Relaxed structures: MoO3

Biaxial strain was applied to a sheet of MoO3 in its plane. Positive strain is tensile. Only the atoms relaxed in the strained cells.

A sheet of MoO3, +3% biaxial strain in its plane, relaxed in PBEsol (VASP):
8
Lattice="3.7886 0 0 0 3.9706 0 0 0 19.2678" pbc="T T F"
O 0.947 0.116 6.593
Mo 0.947 0.32 8.255
O 0.947 2.061 8.431
O 2.841 0.04 8.734
O 0.947 3.931 10.534
O 2.841 1.91 10.837
Mo 2.841 3.65 11.013
O 2.841 3.855 12.675
